Relaxed structures: Cd6ZnTe7

The amount of In in Cd6ZnTe7 was varied, by putting it in place of one Cd atom (site 6 of 6) in cells of 28 and 14 atoms. In each cell the atoms and the lattice relaxed.

Cd6ZnTe7 (Cm), relaxed in PBEsol (VASP):
{"group": "Cm", "cell": {"a": 15.074, "b": 4.544, "c": 13.661, "beta": 95.82}, "sites": [["Cd", "2a", 0.0709, 0.5, 0.2835], ["Cd", "2a", 0.1399, 0, 0.5752], ["Cd", "2a", 0.217, 0.5, 0.8535], ["Cd", "2a", 0.2876, 0, 0.1447], ["Cd", "2a", 0.3574, 0.5, 0.4365], ["Cd", "2a", 0.4999, 0.5, 0.9914], ["Te", "2a", 0.0354, 0, 0.3933], ["Te", "2a", 0.097, 0.5, 0.6815], ["Te", "2a", 0.1819, 0, 0.9634], ["Te", "2a", 0.2522, 0.5, 0.2545], ["Te", "2a", 0.3226, 0, 0.5475], ["Te", "2a", 0.3953, 0.5, 0.8085], ["Te", "2a", 0.4656, 0, 0.1021], ["Zn", "2a", 0.4274, 0, 0.7144]]}

In substituting for Cd (site 6 of 6) in Cd6ZnTe7 (Cm), 8.33% In, relaxed in r2SCAN (VASP):
28
Lattice="-7.6367 2.3087 0.0128 -0.006 9.2146 0.0216 1.4044 -4.6405 -13.8149" pbc="T T T"
Cd 1.361 -0.041 -13.675
Cd 1.368 4.602 -13.635
Te -1.451 -0.023 -13.271
Te -1.443 4.61 -13.204
Cd -2.129 -2.301 -11.714
Cd -2.125 2.273 -11.741
Te -4.917 2.281 -11.163
Te -4.922 6.907 -11.12
Zn -5.538 4.581 -9.869
Zn -5.522 -0.004 -9.843
Te -0.507 -2.306 -9.375
Te -0.518 2.275 -9.39
Cd -1.315 -0.013 -7.91
Cd -1.313 4.583 -7.937
Te -4.148 -0.008 -7.557
Te -4.148 4.568 -7.608
Cd -4.832 6.855 -6.084
Cd -4.855 2.301 -6.05
Te 0.019 -0.011 -5.404
Te 0.048 4.59 -5.444
Cd -0.663 2.31 -3.922
Cd -0.662 6.868 -3.917
Te -3.478 6.789 -3.576
Te -3.48 2.38 -3.547
In -4.174 9.177 -2.016
Cd -4.217 4.597 -1.939
Te -6.992 4.619 -1.388
Te -7.042 9.241 -1.354

In substituting for Cd (site 6 of 6) in Cd6ZnTe7 (Cm), 8.33% In, relaxed in PBEsol (VASP):
28
Lattice="-7.5672 2.2893 0.0107 -0.0074 9.1325 0.0202 1.3893 -4.5976 -13.6697" pbc="T T T"
Cd 1.352 -0.047 -13.531
Cd 1.36 4.561 -13.497
Te -1.433 -0.025 -13.131
Te -1.426 4.562 -13.074
Cd -2.114 -2.286 -11.603
Cd -2.109 2.247 -11.62
Te -4.872 2.256 -11.046
Te -4.879 6.846 -11.006
Zn -5.488 4.538 -9.773
Zn -5.478 -0.009 -9.736
Te -0.514 -2.288 -9.281
Te -0.52 2.258 -9.293
Cd -1.312 4.543 -7.854
Cd -1.31 -0.012 -7.834
Te -4.112 -0.005 -7.471
Te -4.115 4.533 -7.521
Cd -4.814 2.284 -5.985
Cd -4.792 6.801 -6.012
Te 0.016 -0.011 -5.351
Te 0.042 4.552 -5.387
Cd -0.657 2.288 -3.886
Cd -0.655 6.81 -3.877
Te -3.448 2.373 -3.511
Te -3.446 6.743 -3.53
In -4.139 9.11 -1.999
Cd -4.178 4.566 -1.914
Te -6.928 4.576 -1.38
Te -6.976 9.154 -1.341

In substituting for Cd (site 6 of 6) in Cd6ZnTe7 (Cm), 16.7% In, relaxed in r2SCAN (VASP):
14
Lattice="0 -4.623 0 -7.661 2.3115 -0.0141 1.3674 0 -13.8942" pbc="T T T"
Cd 1.321 0 -13.73
Te -1.483 0 -13.262
Cd -2.153 -2.311 -11.739
Te -4.963 -2.311 -11.255
Zn -5.566 0 -9.964
Te -0.519 -2.311 -9.41
Cd -1.325 0 -7.965
Te -4.171 0 -7.697
Cd -4.877 -2.311 -6.196
Te 0.033 0 -5.466
Cd -0.675 -2.311 -3.978
Te -3.508 -2.311 -3.684
In -4.208 0 -2.004
Te -7.107 0 -1.421

In substituting for Cd (site 6 of 6) in Cd6ZnTe7 (Cm), 16.7% In, relaxed in PBEsol (VASP):
14
Lattice="0 -4.58 0 -7.5997 2.29 -0.0172 1.3506 0 -13.7353" pbc="T T T"
Cd 1.315 0 -13.569
Te -1.468 0 -13.125
Cd -2.145 -2.29 -11.62
Te -4.924 -2.29 -11.123
Zn -5.528 0 -9.846
Te -0.527 -2.29 -9.312
Cd -1.326 0 -7.882
Te -4.141 0 -7.598
Cd -4.846 -2.29 -6.117
Te 0.025 0 -5.409
Cd -0.665 -2.29 -3.933
Te -3.473 -2.29 -3.638
In -4.18 0 -1.983
Te -7.048 0 -1.406
